Relaxed structures from a DFT study of interstitial Ta in GaAs (F-43m)

They can include metastable forms and reference structures, such as a clean host or a free molecule. Learned potentials proposed many of the starting structures, and made any amorphous part.

A periodic cell (As27Ga27Ta, charge +3, net moment 2 μB), relaxed in r2SCAN with forces of up to 0.12 eV/Å left:
55
Lattice="-8.502 0 8.502 0 8.502 8.502 -8.502 8.502 0" pbc="T T T"
Ga -2.793 2.79 0.027
Ga -5.705 5.686 0.033
Ga -8.489 8.49 0.015
Ga -8.466 5.689 2.801
Ga -11.288 8.513 2.81
Ga -5.687 8.492 2.819
Ga -8.509 11.289 2.815
Ga -5.647 2.833 2.857
Ga -2.83 5.651 2.854
As -4.239 4.243 4.265
As -7.061 7.066 4.269
As -9.916 9.917 4.273
Ga -8.515 8.466 5.619
Ga -8.473 2.786 5.712
Ga -5.649 5.65 5.676
Ga -11.24 5.776 5.749
Ga -14.196 8.512 5.716
Ga -2.792 8.496 5.71
Ga -11.334 11.335 5.673
Ga -8.511 14.191 5.729
Ga -5.865 11.254 5.877
As -7.064 4.241 7.088
As -4.237 7.065 7.087
As -12.736 9.917 7.089
As -9.909 12.723 7.097
As -9.86 7.094 7.151
As -7.15 9.785 7.177
Ga -8.492 5.584 8.514
Ga -11.392 8.469 8.493
Ga -5.59 8.468 8.536
Ga -14.192 11.29 8.498
Ga -8.493 11.35 8.517
Ga -11.274 14.192 8.495
As -9.919 4.241 9.943
As -12.741 7.064 9.944
As -7.127 7.1 9.878
As -9.838 9.79 9.86
As -15.585 9.902 9.923
As -4.246 9.918 9.941
As -12.717 12.727 9.905
As -7.071 12.722 9.935
As -9.895 15.587 9.926
Ga -11.128 11.264 11.152
Ga -5.737 5.776 11.268
Ga -8.472 8.469 11.412
As -9.877 12.726 12.743
As -9.919 7.066 12.766
As -7.064 9.915 12.758
As -12.745 9.957 12.77
Ta -12.746 12.645 12.769
As -15.602 12.725 12.791
As -12.742 15.611 12.765
As -9.894 9.903 15.613
As -12.77 12.723 15.62
As -15.583 15.587 15.61

A periodic cell (As27Ga27Ta, charge +1), relaxed in r2SCAN with forces of up to 0.14 eV/Å left:
55
Lattice="-8.502 0 8.502 0 8.502 8.502 -8.502 8.502 0" pbc="T T T"
Ga -2.8 0.045 2.807
Ga -5.669 2.842 2.833
Ga -2.843 5.679 2.839
Ga -8.504 11.341 2.848
As -7.071 7.079 4.229
As -4.251 4.253 4.253
As -9.914 9.929 4.265
Ga -8.548 8.43 5.614
Ga -5.693 0.04 5.697
Ga -8.493 2.838 5.66
Ga -2.834 2.843 5.671
Ga -11.297 5.742 5.666
Ga -5.659 5.679 5.666
Ga -8.514 14.187 5.739
Ga -5.93 11.282 5.912
As -7.067 4.251 7.075
As -9.916 7.033 7.101
As -4.22 7.081 7.075
As -12.745 9.929 7.089
As -9.899 12.721 7.107
As -7.163 9.722 7.169
Ga -8.504 0.071 8.499
Ga -8.497 5.604 8.509
Ga -11.402 8.437 8.468
Ga -14.158 11.341 8.502
Ga -8.509 11.278 8.509
Ga -11.259 14.192 8.492
Ga -5.748 14.189 8.507
Ga -5.602 8.435 8.552
As -9.935 4.25 9.935
As -7.082 7.032 9.925
As -12.789 7.076 9.934
As -9.859 9.738 9.863
As -4.252 9.934 9.918
As -15.584 9.963 9.924
As -12.649 12.73 9.868
As -7.103 12.72 9.899
As -9.895 15.637 9.901
Ga -11.097 11.315 11.106
Ga -5.673 5.728 11.33
Ga -14.174 8.562 11.342
Ga -8.483 14.194 11.261
Ga -8.46 8.438 11.398
As -9.854 12.73 12.649
As -7.083 9.927 12.748
As -9.932 7.078 12.78
As -12.761 10.066 12.764
Ta -12.749 12.724 12.774
As -12.749 15.72 12.751
As -15.634 12.723 12.859
Ga -11.337 8.562 14.165
As -9.924 9.967 15.58
As -12.882 12.719 15.618
As -15.61 15.638 15.603
Ga -11.353 11.353 16.995

A periodic cell (As27Ga27Ta, charge +1, net moment 2 μB), relaxed in r2SCAN with forces of up to 0.12 eV/Å left:
55
Lattice="-8.502 0 8.502 0 8.502 8.502 -8.502 8.502 0" pbc="T T T"
Ga -8.489 8.488 0.015
Ga -5.657 2.828 2.847
Ga -2.822 5.647 2.845
Ga -11.285 8.529 2.817
Ga -5.667 8.487 2.839
Ga -8.49 11.296 2.841
As -4.238 4.236 4.266
As -7.072 7.057 4.262
As -9.903 9.914 4.274
Ga -8.497 8.471 5.646
Ga -5.69 0.027 5.717
Ga -5.658 5.647 5.683
Ga -11.28 5.832 5.722
Ga -2.813 8.489 5.69
Ga -11.324 11.329 5.684
Ga -8.495 14.168 5.71
Ga -5.808 11.224 5.78
As -7.071 4.218 7.089
As -9.859 7.085 7.147
As -4.232 7.057 7.093
As -12.735 9.914 7.102
As -9.903 12.731 7.104
As -7.117 9.819 7.16
Ga -8.482 5.587 8.524
Ga -11.363 8.471 8.508
Ga -5.608 8.461 8.534
Ga -14.166 11.298 8.518
Ga -8.487 11.338 8.517
Ga -2.821 11.305 8.497
Ga -11.295 14.166 8.513
Ga -5.677 14.163 8.506
As -9.917 4.217 9.936
As -12.746 7.057 9.935
As -7.093 7.071 9.911
As -9.844 9.817 9.886
As -15.577 9.896 9.932
As -4.24 9.92 9.93
As -12.701 12.713 9.887
As -7.075 12.737 9.933
As -9.9 15.583 9.928
Ga -11.219 11.217 11.204
Ga -5.69 5.774 11.325
Ga -8.501 14.162 11.333
Ga -8.472 8.46 11.395
As -9.917 12.717 12.739
As -9.913 7.058 12.772
As -12.741 9.914 12.765
As -7.078 9.919 12.763
As -15.629 12.717 12.802
Ta -12.747 12.775 12.762
As -12.738 15.716 12.769
Ga -8.51 11.304 14.184
As -9.905 9.894 15.602
As -12.77 12.719 15.592
As -15.581 15.583 15.606

A periodic cell (As27Ga27Ta, charge -1), relaxed in r2SCAN with forces of up to 0.13 eV/Å left:
55
Lattice="-8.502 0 8.502 0 8.502 8.502 -8.502 8.502 0" pbc="T T T"
Ga -11.323 8.505 2.836
Ga -5.678 8.502 2.828
Ga -8.48 11.336 2.867
As -7.087 7.071 4.231
As -4.25 4.244 4.254
As -9.915 9.918 4.255
Ga -8.503 8.479 5.64
Ga -11.3 5.744 5.718
Ga -5.671 5.671 5.671
Ga -14.174 8.503 5.683
Ga -11.331 11.33 5.677
Ga -5.739 11.269 5.737
Ga -8.492 14.157 5.702
As -7.076 4.226 7.079
As -9.897 7.081 7.109
As -4.227 7.069 7.087
As -12.753 9.916 7.09
As -7.099 9.867 7.111
As -9.911 12.745 7.095
Ga -8.512 0.034 8.496
Ga -8.497 5.616 8.509
Ga -11.366 8.478 8.504
Ga -5.628 8.479 8.51
Ga -14.145 11.331 8.52
Ga -8.5 11.336 8.505
Ga -2.861 11.342 8.488
Ga -11.301 14.159 8.512
Ga -5.705 14.166 8.499
As -9.924 4.227 9.933
As -12.776 7.07 9.921
As -7.095 7.083 9.909
As -15.585 9.93 9.925
As -9.893 9.866 9.905
As -4.243 9.918 9.925
As -7.093 12.748 9.916
As -12.727 12.781 9.867
As -9.908 15.61 9.909
Ga -11.334 5.671 11.335
Ga -5.698 5.741 11.299
Ga -11.272 11.268 11.261
Ga -5.675 11.33 11.332
Ga -8.513 14.164 11.306
Ga -8.493 8.479 11.376
As -12.76 9.853 12.742
As -9.879 12.792 12.716
As -9.916 7.069 12.778
As -7.083 9.918 12.763
As -15.631 12.79 12.778
Ta -12.755 12.783 12.756
As -12.754 15.673 12.755
Ga -8.525 11.344 14.14
Ga -11.336 8.503 14.169
As -9.934 9.938 15.574
As -12.792 12.791 15.644
As -15.602 15.61 15.601

A periodic cell (As27Ga27Ta, charge +5), relaxed in r2SCAN with forces of up to 0.17 eV/Å left:
55
Lattice="-8.502 0 8.502 0 8.502 8.502 -8.502 8.502 0" pbc="T T T"
Ga -0.146 0.12 0.127
Ga -2.726 2.696 0.113
Ga -5.68 5.682 0.207
Ga -2.711 0.118 2.696
Ga -0.135 2.689 2.705
Ga -5.664 2.845 2.849
Ga -2.873 5.632 2.853
Ga -8.478 5.66 2.862
Ga -5.688 8.448 2.866
As -4.265 4.234 4.253
As -7.078 7.048 4.264
As -9.918 9.89 4.311
Ga -5.685 0.219 5.656
Ga -8.493 2.845 5.671
Ga -2.865 2.844 5.651
Ga -5.678 5.631 5.664
Ga -11.137 5.679 5.66
Ga -0.231 5.684 5.651
Ga -8.474 8.448 5.655
Ga -2.886 8.456 5.67
Ga -5.684 11.122 5.655
As -7.091 4.233 7.072
As -4.276 7.05 7.062
As -9.898 7.112 7.126
As -12.725 9.936 7.118
As -7.126 9.88 7.108
As -9.955 12.717 7.102
Ga -5.693 2.844 8.473
Ga -8.488 5.632 8.465
Ga -2.877 5.663 8.463
Ga -11.328 8.515 8.515
Ga -5.666 8.457 8.454
Ga -8.515 11.332 8.495
As -9.929 4.283 9.912
As -12.716 7.113 9.947
As -7.148 7.122 9.868
As -15.536 9.891 9.925
As -9.935 9.947 9.907
As -4.319 9.894 9.904
As -12.744 12.717 9.885
As -7.119 12.713 9.939
As -9.927 15.501 9.915
Ga -5.691 5.684 11.107
Ga -8.542 8.52 11.299
Ga -11.35 11.333 11.324
As -9.971 7.121 12.693
As -12.736 9.88 12.714
As -7.142 9.94 12.698
As -15.61 12.724 12.736
As -9.905 12.713 12.72
As -12.76 15.576 12.74
Ta -14.181 14.148 14.164
As -9.94 9.895 15.519
As -12.754 12.722 15.59
As -15.607 15.576 15.585

A periodic cell (As27Ga27Ta, net moment 1 μB), relaxed in r2SCAN with forces of up to 0.13 eV/Å left:
55
Lattice="-8.502 0 8.502 0 8.502 8.502 -8.502 8.502 0" pbc="T T T"
Ga -2.807 0.034 2.817
Ga -2.839 5.674 2.837
Ga -8.486 11.343 2.86
As -7.078 7.075 4.231
As -4.25 4.243 4.253
As -9.909 9.926 4.259
Ga -8.532 8.447 5.629
Ga -5.684 0.03 5.689
Ga -5.664 5.673 5.667
Ga -11.282 5.757 5.686
Ga -11.33 11.336 5.675
Ga -8.495 14.166 5.723
Ga -5.844 11.241 5.829
As -7.071 4.239 7.075
As -9.906 7.055 7.113
As -4.226 7.073 7.082
As -12.75 9.924 7.092
As -9.9 12.729 7.102
As -7.152 9.774 7.156
Ga -8.504 0.057 8.496
Ga -8.496 5.604 8.511
Ga -11.388 8.456 8.487
Ga -5.621 8.45 8.536
Ga -14.149 11.34 8.513
Ga -8.516 11.294 8.517
Ga -11.271 14.179 8.496
Ga -5.727 14.168 8.494
As -9.933 4.237 9.933
As -12.784 7.069 9.925
As -7.095 7.055 9.921
As -9.888 9.795 9.893
As -15.58 9.949 9.927
As -4.249 9.927 9.916
As -7.098 12.728 9.902
As -12.676 12.756 9.861
As -9.899 15.629 9.902
Ga -11.189 11.3 11.188
Ga -5.68 5.745 11.309
Ga -14.17 8.538 11.344
Ga -5.673 11.334 11.331
Ga -8.49 14.183 11.272
Ga -8.48 8.456 11.39
As -9.854 12.754 12.662
As -9.924 7.069 12.783
As -7.087 9.924 12.755
As -12.775 9.982 12.776
As -15.614 12.733 12.842
Ta -12.736 12.809 12.763
As -12.75 15.724 12.752
Ga -8.511 11.345 14.148
Ga -11.342 8.535 14.167
As -9.929 9.955 15.576
As -12.867 12.725 15.606
As -15.602 15.626 15.6
Ga -11.366 11.351 16.983

A periodic cell (As27Ga27Ta, charge +2, net moment 3 μB), relaxed in r2SCAN with forces of up to 0.11 eV/Å left:
55
Lattice="-8.502 0 8.502 0 8.502 8.502 -8.502 8.502 0" pbc="T T T"
Ga -2.802 2.792 0.02
Ga -5.69 5.676 0.023
Ga -8.492 8.491 0.013
Ga -8.484 5.676 2.815
Ga -11.296 8.499 2.821
Ga -5.685 8.472 2.82
Ga -8.495 11.293 2.828
Ga -5.652 2.824 2.853
Ga -2.826 5.647 2.853
As -4.239 4.235 4.265
As -7.069 7.057 4.265
As -9.912 9.909 4.269
Ga -8.49 8.483 5.632
Ga -8.489 2.793 5.7
Ga -5.652 5.647 5.677
Ga -14.187 8.499 5.708
Ga -2.799 8.474 5.704
Ga -11.328 11.327 5.677
Ga -8.497 14.179 5.714
Ga -11.221 5.778 5.79
Ga -5.772 11.211 5.792
As -7.066 4.231 7.089
As -4.238 7.058 7.093
As -12.737 9.909 7.092
As -9.91 12.733 7.095
As -9.844 7.12 7.163
As -7.125 9.841 7.152
Ga -8.491 5.587 8.515
Ga -11.376 8.484 8.515
Ga -5.604 8.484 8.514
Ga -14.18 11.292 8.507
Ga -8.491 11.359 8.516
Ga -11.292 14.178 8.507
As -9.914 4.231 9.942
As -12.742 7.058 9.938
As -7.138 7.125 9.867
As -9.855 9.841 9.88
As -15.58 9.895 9.927
As -4.242 9.909 9.94
As -12.734 12.739 9.907
As -7.069 12.731 9.939
As -9.898 15.582 9.924
Ga -5.764 5.777 11.238
Ga -11.217 11.211 11.232
Ga -8.492 8.485 11.4
As -9.911 7.059 12.768
As -12.745 9.874 12.764
As -7.069 9.91 12.764
As -15.596 12.74 12.774
Ta -12.743 12.748 12.765
As -9.889 12.74 12.757
As -12.742 15.604 12.767
As -9.904 9.895 15.605
As -12.751 12.739 15.625
As -15.584 15.582 15.611

A periodic cell (As27Ga27Ta, charge +4, net moment 1 μB), relaxed in r2SCAN:
55
Lattice="-8.502 0 8.502 0 8.502 8.502 -8.502 8.502 0" pbc="T T T"
Ga -0.138 0.127 0.112
Ga -2.759 2.754 0.083
Ga -5.691 5.682 0.181
Ga -2.728 0.127 2.7
Ga -0.114 2.745 2.722
Ga -5.667 2.839 2.847
Ga -2.867 5.638 2.851
Ga -8.489 5.66 2.852
Ga -5.692 8.458 2.852
As -4.268 4.238 4.251
As -7.085 7.054 4.255
As -9.917 9.906 4.292
Ga -2.865 2.839 5.649
Ga -8.489 8.457 5.65
Ga -5.685 0.16 5.655
Ga -8.495 2.838 5.672
Ga -5.681 5.642 5.66
Ga -11.162 5.679 5.65
Ga -0.19 5.682 5.666
Ga -2.869 8.459 5.672
Ga -5.684 11.122 5.657
As -7.092 4.237 7.071
As -9.904 7.103 7.115
As -4.273 7.055 7.066
As -12.737 9.926 7.105
As -7.124 9.871 7.106
As -9.953 12.716 7.098
Ga -5.693 2.839 8.473
Ga -8.492 5.638 8.471
Ga -2.87 5.663 8.47
Ga -11.336 8.507 8.508
Ga -5.666 8.46 8.469
Ga -8.515 11.325 8.494
As -9.933 4.285 9.909
As -12.726 7.103 9.941
As -7.135 7.107 9.883
As -15.552 9.907 9.925
As -9.935 9.932 9.908
As -4.309 9.911 9.896
As -12.746 12.718 9.888
As -7.117 12.713 9.937
As -9.929 15.523 9.913
Ga -5.676 5.684 11.148
Ga -8.534 8.512 11.308
Ga -11.35 11.325 11.325
As -9.956 7.106 12.708
As -12.736 9.871 12.718
As -7.13 9.928 12.712
As -9.907 12.712 12.723
As -12.711 15.57 12.717
As -15.594 12.679 12.753
Ta -14.183 14.163 14.161
As -9.947 9.912 15.533
As -12.768 12.695 15.574
As -15.631 15.571 15.63

A periodic cell (As27Ga27Ta, charge -1), relaxed in r2SCAN with forces of up to 0.15 eV/Å left:
55
Lattice="-8.502 0 8.502 0 8.502 8.502 -8.502 8.502 0" pbc="T T T"
Ga -8.448 5.709 2.784
Ga -2.947 5.706 2.89
Ga -8.484 11.239 2.891
As -6.97 7.158 4.07
As -4.264 4.163 4.227
As -9.936 9.835 4.274
Ga -5.551 5.642 5.532
Ga -8.439 8.534 5.554
Ga -8.485 2.939 5.666
Ga -11.259 5.714 5.678
Ga -11.318 11.307 5.677
As -4.108 7.187 6.912
Ta -7.025 7.065 7.011
As -7.02 10.032 6.987
As -9.897 12.773 7.032
As -12.764 9.925 7.077
As -7.356 4.405 7.29
As -9.799 6.87 7.298
Ga -5.729 2.936 8.42
Ga -2.835 5.722 8.392
Ga -11.252 8.475 8.44
Ga -5.575 8.539 8.424
Ga -2.951 11.235 8.425
Ga -8.467 11.348 8.422
Ga -8.977 5.191 8.92
As -7.372 6.865 9.735
As -12.72 7.108 9.843
As -15.575 9.959 9.85
As -9.905 9.966 9.845
As -12.758 12.821 9.822
As -9.894 15.585 9.849
As -4.302 9.848 9.912
As -7.075 12.772 9.85
As -10.34 3.858 10.276
Ga -5.74 5.719 11.197
Ga -8.5 8.477 11.191
Ga -14.101 8.575 11.219
Ga -11.309 11.433 11.236
Ga -5.722 11.314 11.28
Ga -11.336 16.942 11.302
As -12.707 9.998 12.646
As -9.893 7.107 12.66
As -7.131 9.925 12.71
As -15.58 12.779 12.679
As -9.892 12.812 12.695
As -12.771 15.548 12.711
Ga -11.263 8.588 14.032
Ga -8.496 5.686 14.1
Ga -5.652 8.534 14.098
Ga -14.128 11.392 14.073
As -9.9 9.963 15.521
As -12.734 12.779 15.527
As -15.579 15.614 15.523
Ga -8.5 8.534 16.948
Ga -14.156 14.191 16.943

A periodic cell (As27Ga27Ta, net moment 1 μB), relaxed in r2SCAN with forces of up to 0.18 eV/Å left:
55
Lattice="-8.502 0 8.502 0 8.502 8.502 -8.502 8.502 0" pbc="T T T"
Ga -2.901 5.678 2.835
Ga -8.497 11.283 2.835
As -7.093 7.165 4.093
As -4.267 4.186 4.204
As -9.979 9.9 4.222
Ga -5.55 5.717 5.475
Ga -8.485 8.59 5.563
Ga -8.489 2.878 5.658
Ga -11.355 11.32 5.684
Ta -7.041 7.061 7.046
As -4.133 7.135 7.004
As -7.09 10.038 7.01
As -9.919 12.757 7.04
As -9.88 7.023 7.117
As -12.772 9.905 7.073
As -7.178 4.307 7.166
Ga -2.834 5.659 8.447
Ga -5.586 8.611 8.419
Ga -2.901 11.275 8.424
Ga -5.688 2.862 8.471
Ga -11.302 8.488 8.469
Ga -8.511 11.357 8.466
Ga -8.719 5.457 8.67
As -7.189 6.99 9.831
As -12.747 7.088 9.866
As -15.592 9.921 9.868
As -9.912 9.931 9.872
As -4.271 9.902 9.919
As -12.745 12.758 9.871
As -7.087 12.765 9.865
As -9.918 15.571 9.866
As -10.095 4.092 10.016
Ga -8.51 8.478 11.249
Ga -5.696 5.655 11.258
Ga -14.126 8.545 11.26
Ga -5.738 11.317 11.291
Ga -11.314 11.361 11.283
Ga -8.496 14.164 11.284
Ga -11.353 16.939 11.299
As -9.917 7.078 12.682
As -12.728 9.947 12.689
As -7.119 9.907 12.719
As -15.599 12.757 12.7
As -9.9 12.762 12.713
As -12.775 15.552 12.719
Ga -8.514 5.67 14.116
Ga -11.296 8.535 14.071
Ga -5.674 8.505 14.121
Ga -14.144 11.366 14.086
Ga -11.307 14.165 14.142
As -9.913 9.928 15.535
As -12.756 12.763 15.54
As -15.6 15.591 15.537
Ga -8.515 8.505 16.959
Ga -14.174 14.183 16.951

A periodic cell (As64Ga64Ta, charge +3, net moment 2 μB), relaxed in r2SCAN:
129
Lattice="-11.336 0 11.336 0 11.336 11.336 -11.336 11.336 0" pbc="T T T"
Ga -0.017 0.018 0.016
Ga -2.822 2.825 0.012
Ga -5.633 5.637 0.024
Ga -8.537 8.537 0.021
Ga -2.817 0.018 2.817
Ga -5.653 2.836 2.834
Ga -0.012 2.825 2.821
Ga -8.499 5.673 2.85
Ga -2.838 5.652 2.836
Ga -11.337 8.511 2.832
Ga -8.52 11.335 2.84
Ga -5.674 8.499 2.852
As -9.919 9.911 4.25
As -12.749 12.755 4.249
As -4.254 4.251 4.253
As -7.085 7.084 4.26
Ga -5.628 0.026 5.626
Ga -0.027 5.636 5.631
Ga -14.143 8.539 5.63
Ga -11.328 11.336 5.65
Ga -8.498 2.848 5.671
Ga -2.836 2.835 5.652
Ga -11.32 5.673 5.671
Ga -5.67 5.666 5.668
Ga -8.502 8.501 5.668
Ga -2.853 8.499 5.672
Ga -5.675 11.325 5.674
As -7.086 4.255 7.084
As -9.91 7.084 7.084
As -4.261 7.084 7.083
As -12.738 9.918 7.086
As -7.085 9.91 7.084
As -9.908 12.75 7.083
As -15.591 12.763 7.085
As -12.767 15.592 7.086
Ga -8.542 0.026 8.54
Ga -11.334 2.835 8.517
Ga -5.672 2.848 8.496
Ga -14.139 5.634 8.539
Ga -8.501 5.666 8.5
Ga -2.851 5.673 8.498
Ga -11.317 8.5 8.496
Ga -5.669 8.501 8.501
Ga -0.024 8.537 8.535
Ga -8.496 11.325 8.494
Ga -2.841 11.336 8.519
Ga -14.153 11.352 8.468
Ga -11.381 14.126 8.46
Ga -16.902 8.631 8.587
Ga -8.714 16.922 8.711
As -9.916 4.251 9.915
As -12.736 7.089 9.914
As -7.086 7.084 9.908
As -9.915 9.922 9.915
As -4.25 9.911 9.918
As -12.762 12.739 9.923
As -7.084 12.749 9.907
As -18.42 12.764 9.914
As -15.589 15.588 9.917
As -12.761 18.416 9.914
As -15.523 9.973 9.986
As -10.026 15.469 10.024
Ga -8.518 2.835 11.333
Ga -11.332 5.652 11.332
Ga -5.672 5.673 11.319
Ga -8.497 8.499 11.317
Ga -2.833 8.511 11.336
Ga -11.33 11.325 11.328
Ga -5.65 11.336 11.328
Ga -14.183 14.169 11.324
Ga -14.143 8.465 11.362
Ga -17.038 11.355 11.354
Ga -8.461 14.127 11.379
Ga -11.376 17.032 11.376
As -9.916 7.089 12.736
As -7.088 9.919 12.736
As -15.583 12.741 12.746
As -4.249 12.755 12.749
As -18.419 15.59 12.737
As -15.589 18.415 12.743
As -12.753 4.252 12.752
As -15.592 7.089 12.767
As -18.418 9.917 12.766
As -12.754 9.922 12.752
As -9.924 12.739 12.76
As -21.256 12.754 12.756
As -12.755 15.561 12.753
As -7.087 15.592 12.765
As -9.915 18.417 12.76
As -12.753 21.255 12.752
Ga -8.539 5.635 14.138
Ga -11.364 8.466 14.141
Ga -5.631 8.54 14.142
Ga -17.044 14.13 14.128
Ga -14.134 17.03 14.133
Ga -14.177 11.326 14.175
Ga -8.47 11.352 14.152
Ga -11.325 14.169 14.18
As -9.987 9.972 15.522
As -15.491 15.477 15.49
As -12.769 7.089 15.59
As -15.591 9.923 15.589
As -18.422 12.749 15.596
As -12.747 12.741 15.581
As -7.086 12.764 15.589
As -21.265 15.581 15.575
As -9.918 15.587 15.587
As -18.413 18.409 15.561
As -12.744 18.416 15.589
As -15.57 21.268 15.568
Ga -16.801 16.938 16.799
Ga -8.591 8.631 16.905
Ga -11.355 11.355 17.035
Ga -14.129 14.13 17.042
Ga -19.861 14.176 16.98
As -12.767 9.918 18.416
As -15.597 12.749 18.421
As -9.916 12.764 18.419
As -12.739 15.59 18.417
As -18.427 15.655 18.427
Ta -18.424 18.331 18.424
As -21.269 18.404 18.432
As -15.561 18.407 18.411
As -18.42 21.285 18.42
Ga -16.981 14.175 19.86
As -12.756 12.755 21.255
As -15.576 15.581 21.264
As -18.433 18.404 21.266
As -21.272 21.268 21.27

A periodic cell (As64Ga64Ta, charge +1, net moment 2 μB), relaxed in r2SCAN:
129
Lattice="-11.336 0 11.336 0 11.336 11.336 -11.336 11.336 0" pbc="T T T"
Ga -0.011 0.015 0.009
Ga -2.833 2.837 0.002
Ga -2.826 0.015 2.825
Ga -0.008 2.834 2.827
Ga -5.662 2.851 2.824
Ga -8.507 5.679 2.835
Ga -2.84 5.668 2.828
Ga -11.337 8.511 2.834
Ga -5.675 8.508 2.837
Ga -8.51 11.341 2.835
As -4.251 4.259 4.247
As -9.921 9.924 4.249
As -12.753 12.76 4.25
As -7.088 7.089 4.252
Ga -5.633 0.049 5.636
Ga -2.83 2.849 5.66
Ga -8.502 2.851 5.668
Ga -0.014 5.648 5.651
Ga -11.335 5.678 5.664
Ga -5.667 5.674 5.665
Ga -8.505 8.508 5.665
Ga -2.841 8.506 5.671
Ga -11.336 11.341 5.662
Ga -5.672 11.333 5.666
As -7.085 4.263 7.085
As -9.918 7.089 7.083
As -4.254 7.088 7.087
As -12.755 9.92 7.079
As -7.086 9.919 7.084
As -15.578 12.78 7.082
As -9.913 12.756 7.081
As -12.76 15.592 7.086
Ga -8.535 0.049 8.537
Ga -11.347 2.851 8.509
Ga -5.669 2.85 8.502
Ga -8.506 5.674 8.504
Ga -2.838 5.676 8.504
Ga -11.333 8.508 8.496
Ga -5.667 8.508 8.504
Ga -0.01 8.527 8.521
Ga -8.505 11.332 8.499
Ga -2.842 11.345 8.508
Ga -14.157 11.357 8.478
Ga -11.363 14.144 8.481
Ga -16.942 8.689 8.564
Ga -8.661 16.907 8.609
As -9.924 4.259 9.92
As -12.751 7.086 9.905
As -7.084 7.088 9.917
As -9.923 9.923 9.921
As -4.251 9.925 9.92
As -12.758 12.747 9.924
As -18.425 12.781 9.928
As -7.085 12.753 9.908
As -15.585 15.593 9.923
As -12.758 18.43 9.92
As -15.525 9.969 9.981
As -9.985 15.504 9.995
Ga -8.511 2.849 11.342
Ga -11.342 5.668 11.332
Ga -5.667 5.676 11.334
Ga -8.499 8.506 11.331
Ga -2.837 8.511 11.335
Ga -11.335 11.332 11.339
Ga -5.663 11.345 11.33
Ga -17.029 11.357 11.349
Ga -14.173 14.174 11.334
Ga -14.146 8.471 11.361
Ga -8.476 14.137 11.368
Ga -11.357 17.027 11.356
As -9.916 7.084 12.742
As -7.081 9.924 12.744
As -15.584 12.747 12.748
As -4.25 12.76 12.75
As -18.421 15.592 12.747
As -9.916 18.433 12.748
As -12.756 4.254 12.751
As -15.602 7.086 12.755
As -18.428 9.92 12.751
As -12.746 9.914 12.76
As -9.918 12.741 12.766
As -21.257 12.759 12.754
As -12.752 15.585 12.754
As -7.088 15.6 12.754
As -15.587 18.431 12.751
As -12.754 21.259 12.752
Ga -17.026 14.144 14.144
Ga -14.15 17.027 14.149
Ga -8.519 5.649 14.159
Ga -11.347 8.473 14.16
Ga -5.652 8.526 14.164
Ga -14.168 11.332 14.171
Ga -8.473 11.349 14.165
Ga -11.332 14.171 14.173
As -15.51 15.503 15.52
As -18.389 18.386 15.536
As -12.766 7.085 15.59
As -15.586 9.923 15.583
As -9.955 9.955 15.552
As -12.74 12.741 15.586
As -18.426 12.756 15.593
As -7.081 12.782 15.579
As -21.264 15.586 15.579
As -9.923 15.594 15.583
As -12.758 18.433 15.591
As -15.582 21.275 15.577
Ga -16.897 16.905 16.846
Ga -8.557 8.631 16.958
Ga -11.342 11.349 17.032
Ga -14.138 14.137 17.029
Ga -19.847 14.19 16.996
Ga -14.189 19.855 16.996
As -12.763 9.925 18.426
As -15.599 12.754 18.422
As -9.928 12.782 18.425
As -18.419 15.621 18.422
As -12.753 15.6 18.418
As -15.605 18.405 18.409
Ta -18.433 18.46 18.41
As -18.404 21.396 18.439
As -21.312 18.387 18.453
Ga -16.999 14.185 19.844
Ga -14.179 16.995 19.843
As -18.432 18.407 21.238
As -12.757 12.761 21.256
As -15.586 15.588 21.256
As -21.266 21.275 21.26
Ga -17 16.995 22.663
Ga -19.847 19.855 22.653
